Relaxed structures: ScPt6Zn

In ScPt6Zn, one Zn atom in 4 was replaced by Cd or Hg. All runs used one cell of 32 atoms, in which the atoms and the lattice relaxed.

Cd substituting for Zn in ScPt6Zn (P4/mmm), 1 in 4, relaxed in r2SCAN:
{"group": "I4/mmm", "cell": {"a": 7.907, "c": 15.772}, "sites": [["Cd", "2a", 0, 0, 0], ["Pt", "8f", 0.25, 0.25, 0.25], ["Pt", "8h", 0.2457, 0.2457, 0.5], ["Pt", "16n", 0, 0.2483, 0.3765], ["Pt", "16n", 0, 0.2547, 0.1238], ["Sc", "4d", 0, 0.5, 0.25], ["Sc", "4e", 0, 0, 0.2483], ["Zn", "2b", 0, 0, 0.5], ["Zn", "4c", 0, 0.5, 0]]}

Cd substituting for Zn in ScPt6Zn (P4/mmm), 1 in 4, relaxed in PBEsol:
{"group": "I4/mmm", "cell": {"a": 7.86, "c": 15.676}, "sites": [["Cd", "2a", 0, 0, 0], ["Pt", "8f", 0.25, 0.25, 0.25], ["Pt", "8h", 0.2459, 0.2459, 0.5], ["Pt", "16n", 0, 0.2485, 0.3763], ["Pt", "16n", 0, 0.2543, 0.1239], ["Sc", "4d", 0, 0.5, 0.25], ["Sc", "4e", 0, 0, 0.2485], ["Zn", "2b", 0, 0, 0.5], ["Zn", "4c", 0, 0.5, 0]]}

Cd substituting for Zn in ScPt6Zn (P4/mmm), 1 in 4, relaxed in r2SCAN+SOC:
{"group": "I4/mmm", "cell": {"a": 7.906, "c": 15.753}, "sites": [["Cd", "2a", 0, 0, 0], ["Pt", "8f", 0.25, 0.25, 0.25], ["Pt", "8h", 0.2457, 0.2457, 0.5], ["Pt", "16n", 0, 0.2483, 0.3766], ["Pt", "16n", 0, 0.2547, 0.1237], ["Sc", "4d", 0, 0.5, 0.25], ["Sc", "4e", 0, 0, 0.2483], ["Zn", "2b", 0, 0, 0.5], ["Zn", "4c", 0, 0.5, 0]]}

Cd substituting for Zn in ScPt6Zn (P4/mmm), 1 in 4, relaxed in HSE06:
{"group": "I4/mmm", "cell": {"a": 7.894, "c": 15.743}, "sites": [["Cd", "2a", 0, 0, 0], ["Pt", "8f", 0.25, 0.25, 0.25], ["Pt", "8h", 0.2459, 0.2459, 0.5], ["Pt", "16n", 0, 0.2483, 0.3764], ["Pt", "16n", 0, 0.2545, 0.1239], ["Sc", "4d", 0, 0.5, 0.25], ["Sc", "4e", 0, 0, 0.2484], ["Zn", "2b", 0, 0, 0.5], ["Zn", "4c", 0, 0.5, 0]]}

Hg substituting for Zn in ScPt6Zn (P4/mmm), 1 in 4, relaxed in r2SCAN:
{"group": "I4/mmm", "cell": {"a": 7.916, "c": 15.789}, "sites": [["Hg", "2a", 0, 0, 0], ["Pt", "8f", 0.25, 0.25, 0.25], ["Pt", "8h", 0.2445, 0.2445, 0.5], ["Pt", "16n", 0, 0.2479, 0.3763], ["Pt", "16n", 0, 0.2559, 0.1244], ["Sc", "4d", 0, 0.5, 0.25], ["Sc", "4e", 0, 0, 0.2484], ["Zn", "2b", 0, 0, 0.5], ["Zn", "4c", 0, 0.5, 0]]}

Hg substituting for Zn in ScPt6Zn (P4/mmm), 1 in 4, relaxed in PBEsol:
{"group": "I4/mmm", "cell": {"a": 7.867, "c": 15.696}, "sites": [["Hg", "2a", 0, 0, 0], ["Pt", "8f", 0.25, 0.25, 0.25], ["Pt", "8h", 0.2448, 0.2448, 0.5], ["Pt", "16n", 0, 0.2482, 0.3761], ["Pt", "16n", 0, 0.2555, 0.1245], ["Sc", "4d", 0, 0.5, 0.25], ["Sc", "4e", 0, 0, 0.2486], ["Zn", "2b", 0, 0, 0.5], ["Zn", "4c", 0, 0.5, 0]]}

Hg substituting for Zn in ScPt6Zn (P4/mmm), 1 in 4, relaxed in r2SCAN+SOC:
{"group": "I4/mmm", "cell": {"a": 7.913, "c": 15.772}, "sites": [["Hg", "2a", 0, 0, 0], ["Pt", "8f", 0.25, 0.25, 0.25], ["Pt", "8h", 0.2447, 0.2447, 0.5], ["Pt", "16n", 0, 0.248, 0.3764], ["Pt", "16n", 0, 0.2558, 0.1243], ["Sc", "4d", 0, 0.5, 0.25], ["Sc", "4e", 0, 0, 0.2484], ["Zn", "2b", 0, 0, 0.5], ["Zn", "4c", 0, 0.5, 0]]}

Hg substituting for Zn in ScPt6Zn (P4/mmm), 1 in 4, relaxed in HSE06:
{"group": "I4/mmm", "cell": {"a": 7.902, "c": 15.758}, "sites": [["Hg", "2a", 0, 0, 0], ["Pt", "8f", 0.25, 0.25, 0.25], ["Pt", "8h", 0.2448, 0.2448, 0.5], ["Pt", "16n", 0, 0.2479, 0.3763], ["Pt", "16n", 0, 0.2556, 0.1245], ["Sc", "4d", 0, 0.5, 0.25], ["Sc", "4e", 0, 0, 0.2484], ["Zn", "2b", 0, 0, 0.5], ["Zn", "4c", 0, 0.5, 0]]}
